Relaxed structures: PdAuSn8

Biaxial strain was applied to PdAuSn8 in the (001) plane. Positive strain is tensile. Indices refer to the conventional cell of the ordered crystal (C222). The atoms and the rest of the lattice relaxed, so that the only stress is the imposed one.

PdAuSn8 (C222), -2% biaxial strain in the (001) plane, relaxed in PBE (GPAW):
{"group": "C222", "cell": {"a": 6.446, "b": 11.46, "c": 6.718}, "sites": [["Au", "2c", 0, 0.5, 0.5], ["Pd", "2a", 0, 0, 0], ["Sn", "8l", 0.1532, 0.1292, 0.6751], ["Sn", "8l", 0.1652, 0.3738, 0.1631]]}

PdAuSn8 (C222), -1% biaxial strain in the (001) plane, relaxed in PBE (GPAW):
{"group": "C222", "cell": {"a": 6.512, "b": 11.577, "c": 6.667}, "sites": [["Au", "2c", 0, 0.5, 0.5], ["Pd", "2a", 0, 0, 0], ["Sn", "8l", 0.1552, 0.1288, 0.6746], ["Sn", "8l", 0.1673, 0.374, 0.1626]]}

PdAuSn8 (C222), +1% biaxial strain in the (001) plane, relaxed in PBE (GPAW):
{"group": "C222", "cell": {"a": 6.643, "b": 11.811, "c": 6.552}, "sites": [["Au", "2c", 0, 0.5, 0.5], ["Pd", "2a", 0, 0, 0], ["Sn", "8l", 0.1602, 0.1285, 0.6732], ["Sn", "8l", 0.1724, 0.3737, 0.1611]]}

PdAuSn8 (C222), +2% biaxial strain in the (001) plane, relaxed in PBE (GPAW):
{"group": "C222", "cell": {"a": 6.709, "b": 11.928, "c": 6.494}, "sites": [["Au", "2c", 0, 0.5, 0.5], ["Pd", "2a", 0, 0, 0], ["Sn", "8l", 0.1624, 0.1284, 0.6724], ["Sn", "8l", 0.1748, 0.3737, 0.1606]]}

PdAuSn8 (C222), +2% biaxial strain in the (001) plane, other dimensions held, relaxed in PBE (GPAW):
{"group": "C222", "cell": {"a": 6.709, "b": 11.928, "c": 6.614}, "sites": [["Au", "2c", 0, 0.5, 0.5], ["Pd", "2a", 0, 0, 0], ["Sn", "8l", 0.1609, 0.127, 0.6732], ["Sn", "8l", 0.1733, 0.3749, 0.1607]]}
